Relaxed structures: Pd2Ni2GeSi3

In Pd2Ni2GeSi3, every Ni atom was replaced by V, Co, Ir or Pt. Each began in the structure of Pd2Ni2GeSi3, and the atoms and the lattice relaxed within its symmetry.

Pd2Co2GeSi3 (Pm), relaxed in PBE (GPAW):
{"group": "Pm", "cell": {"a": 5.453, "b": 3.353, "c": 6.037, "beta": 90.91}, "sites": [["Co", "1a", 0.5094, 0, 0.3135], ["Co", "1b", 0.4965, 0.5, 0.6921], ["Ge", "1b", 0.3393, 0.5, 0.0779], ["Pd", "1a", 0.9958, 0, 0.2011], ["Pd", "1b", 0.9937, 0.5, 0.7959], ["Si", "1a", 0.2157, 0, 0.5742], ["Si", "1a", 0.6636, 0, 0.9193], ["Si", "1b", 0.786, 0.5, 0.4261]]}

Pd2Ir2GeSi3 (Pm), relaxed in PBE (GPAW):
{"group": "Pm", "cell": {"a": 5.519, "b": 3.582, "c": 6.178, "beta": 90.65}, "sites": [["Ge", "1b", 0.3268, 0.5, 0.079], ["Ir", "1a", 0.5087, 0, 0.3088], ["Ir", "1b", 0.4997, 0.5, 0.6978], ["Pd", "1a", 0.9998, 0, 0.2012], ["Pd", "1b", 0.995, 0.5, 0.791], ["Si", "1a", 0.2037, 0, 0.5816], ["Si", "1a", 0.6677, 0, 0.9225], ["Si", "1b", 0.7985, 0.5, 0.418]]}

Pd2Pt2GeSi3 (Pm), relaxed in PBE (GPAW):
{"group": "Pm", "cell": {"a": 5.68, "b": 3.609, "c": 6.113, "beta": 90.08}, "sites": [["Ge", "1b", 0.3173, 0.5, 0.084], ["Pd", "1a", 0.9938, 0, 0.1929], ["Pd", "1b", 0.9964, 0.5, 0.8001], ["Pt", "1a", 0.5082, 0, 0.3142], ["Pt", "1b", 0.5027, 0.5, 0.693], ["Si", "1a", 0.1863, 0, 0.5787], ["Si", "1a", 0.6794, 0, 0.9176], ["Si", "1b", 0.8159, 0.5, 0.4195]]}

Pd2Pt2GeSi3 (Pm), held on the lattice of Pd2Ni2GeSi3, relaxed in PBE (GPAW):
{"group": "Pm", "cell": {"a": 5.481, "b": 3.45, "c": 5.964, "beta": 90.44}, "sites": [["Ge", "1b", 0.3231, 0.5, 0.0797], ["Pd", "1a", 0.0017, 0, 0.1883], ["Pd", "1b", 0.9886, 0.5, 0.8075], ["Pt", "1a", 0.5139, 0, 0.3167], ["Pt", "1b", 0.4947, 0.5, 0.6883], ["Si", "1a", 0.1761, 0, 0.5757], ["Si", "1a", 0.6755, 0, 0.9209], ["Si", "1b", 0.8264, 0.5, 0.423]]}
